Relaxed structures: Sr2HfSnO6

In Sr2HfSnO6, every Sn atom was replaced by Ti, Zr, Nb or Pb. Each began in the structure of Sr2HfSnO6, and the atoms and the lattice relaxed within its symmetry.

Sr2HfSnO6 (P4/mmm), unstable to distortion according to a learned potential, relaxed in PBE (VASP):
{"group": "P4/mmm", "cell": {"a": 5.82, "c": 4.14}, "sites": [["Hf", "1a", 0, 0, 0], ["O", "1b", 0, 0, 0.5], ["O", "1d", 0.5, 0.5, 0.5], ["O", "4j", 0.2501, 0.2501, 0], ["Sn", "1c", 0.5, 0.5, 0], ["Sr", "2e", 0, 0.5, 0.5]]}

Sr2HfPbO6 (P4/mmm), unstable to distortion according to a learned potential, relaxed in PBE (VASP):
{"group": "P4/mmm", "cell": {"a": 5.94, "c": 4.215}, "sites": [["Hf", "1a", 0, 0, 0], ["O", "1b", 0, 0, 0.5], ["O", "1d", 0.5, 0.5, 0.5], ["O", "4j", 0.2441, 0.2441, 0], ["Pb", "1c", 0.5, 0.5, 0], ["Sr", "2e", 0, 0.5, 0.5]]}
